Relaxed structures: TaNb2Al9

Films of TaNb2Al9 with (001) faces were cut to different thicknesses. Each has the bulk's composition, and bare surfaces. Indices refer to the conventional cell of the ordered crystal (Immm). On the tetragonal axes of the simpler crystal in which Nb and Ta aren't told apart, (001) is of the type {100}. The in-plane lattice was held at the bulk's, and all atoms relaxed.

The (001) surface of TaNb2Al9 (Immm), 5.7 Å film, relaxed in r2SCAN (VASP):
12
Lattice="8.5449 0 0 0 3.8318 0 0 0 16.8428" pbc="T T F"
Al 2.203 0 6.502
Al 6.341 0 6.502
Al 0 1.916 6.544
Nb 4.272 1.916 6.545
Ta 0 0 8.421
Al 4.272 0 8.421
Al 2.147 1.916 8.421
Al 6.398 1.916 8.421
Al 2.203 0 10.341
Al 6.341 0 10.341
Al 0 1.916 10.299
Nb 4.272 1.916 10.298

The (001) surface of TaNb2Al9 (Immm), 5.7 Å film, relaxed in PBEsol (GPAW):
12
Lattice="8.5518 0 0 0 3.8283 0 0 0 16.8428" pbc="T T F"
Al 2.207 0 6.491
Al 6.345 0 6.491
Al 0 1.914 6.532
Nb 4.276 1.914 6.572
Ta 0 0 8.421
Al 4.276 0 8.421
Al 2.143 1.914 8.421
Al 6.408 1.914 8.421
Al 0 1.914 10.311
Nb 4.276 1.914 10.271
Al 2.207 0 10.352
Al 6.345 0 10.352

The (001) surface of TaNb2Al9 (Immm), 11.5 Å film, relaxed in r2SCAN (VASP):
24
Lattice="8.5449 0 0 0 3.8318 0 0 0 22.585" pbc="T T F"
Al 2.196 0 6.502
Al 6.349 0 6.502
Al 0 1.916 6.52
Nb 4.272 1.916 6.586
Ta 0 0 8.428
Al 4.272 0 8.428
Al 2.128 1.916 8.387
Al 6.417 1.916 8.387
Al 2.142 0 10.329
Al 6.403 0 10.329
Al 0 1.916 10.323
Nb 4.272 1.916 10.353
Nb 0 0 12.232
Al 4.272 0 12.262
Al 2.131 1.916 12.256
Al 6.414 1.916 12.256
Al 2.145 0 14.198
Al 6.4 0 14.198
Al 0 1.916 14.157
Ta 4.272 1.916 14.157
Nb 0 0 15.999
Al 4.272 0 16.065
Al 2.076 1.916 16.083
Al 6.468 1.916 16.083

The (001) surface of TaNb2Al9 (Immm), 11.5 Å film, relaxed in PBEsol (GPAW):
24
Lattice="8.5518 0 0 0 3.8283 0 0 0 22.585" pbc="T T F"
Al 2.208 0 6.491
Al 6.343 0 6.491
Al 0 1.914 6.509
Nb 4.276 1.914 6.61
Ta 0 0 8.427
Al 4.276 0 8.44
Al 2.128 1.914 8.385
Al 6.424 1.914 8.385
Al 2.141 0 10.329
Al 6.41 0 10.329
Al 0 1.914 10.322
Nb 4.276 1.914 10.356
Nb 0 0 12.229
Al 4.276 0 12.263
Al 2.134 1.914 12.256
Al 6.417 1.914 12.256
Al 0 1.914 14.145
Al 2.148 0 14.2
Al 6.404 0 14.2
Ta 4.276 1.914 14.158
Nb 0 0 15.975
Al 4.276 0 16.076
Al 2.067 1.914 16.094
Al 6.484 1.914 16.094

The (001) surface of TaNb2Al9 (Immm), 17.2 Å film, relaxed in r2SCAN (VASP):
36
Lattice="8.5449 0 0 0 3.8318 0 0 0 28.3272" pbc="T T F"
Al 2.192 0 6.499
Al 6.353 0 6.499
Al 0 1.916 6.524
Nb 4.272 1.916 6.58
Ta 0 0 8.432
Al 4.272 0 8.416
Al 2.128 1.916 8.381
Al 6.417 1.916 8.381
Al 2.143 0 10.322
Al 6.402 0 10.322
Al 0 1.916 10.332
Nb 4.272 1.916 10.348
Al 4.272 0 12.246
Al 2.142 1.916 12.247
Al 6.403 1.916 12.247
Nb 0 0 12.253
Al 2.142 0 14.164
Al 6.403 0 14.164
Al 0 1.916 14.164
Ta 4.272 1.916 14.164
Nb 0 0 16.075
Al 4.272 0 16.081
Al 2.142 1.916 16.081
Al 6.403 1.916 16.081
Al 2.143 0 18.005
Al 6.402 0 18.005
Al 0 1.916 17.995
Nb 4.272 1.916 17.98
Ta 0 0 19.895
Al 4.272 0 19.912
Al 2.128 1.916 19.946
Al 6.417 1.916 19.946
Nb 4.272 1.916 21.747
Al 2.192 0 21.828
Al 6.353 0 21.828
Al 0 1.916 21.803

The (001) surface of TaNb2Al9 (Immm), 17.2 Å film, relaxed in PBEsol (GPAW):
36
Lattice="8.5518 0 0 0 3.8283 0 0 0 28.3272" pbc="T T F"
Al 2.205 0 6.488
Al 6.347 0 6.488
Al 0 1.914 6.513
Nb 4.276 1.914 6.606
Ta 0 0 8.432
Al 4.276 0 8.43
Al 2.127 1.914 8.38
Al 6.425 1.914 8.38
Al 2.144 0 10.322
Al 6.408 0 10.322
Al 0 1.914 10.334
Nb 4.276 1.914 10.351
Al 4.276 0 12.246
Al 2.143 1.914 12.246
Al 6.408 1.914 12.246
Nb 0 0 12.253
Al 2.142 0 14.164
Al 6.41 0 14.164
Al 0 1.914 14.164
Ta 4.276 1.914 14.164
Nb 0 0 16.074
Al 4.276 0 16.081
Al 2.143 1.914 16.082
Al 6.408 1.914 16.082
Al 2.144 0 18.006
Al 6.408 0 18.006
Al 0 1.914 17.994
Nb 4.276 1.914 17.977
Ta 0 0 19.895
Al 4.276 0 19.898
Al 2.127 1.914 19.947
Al 6.425 1.914 19.947
Nb 4.276 1.914 21.721
Al 2.205 0 21.839
Al 6.347 0 21.839
Al 0 1.914 21.814
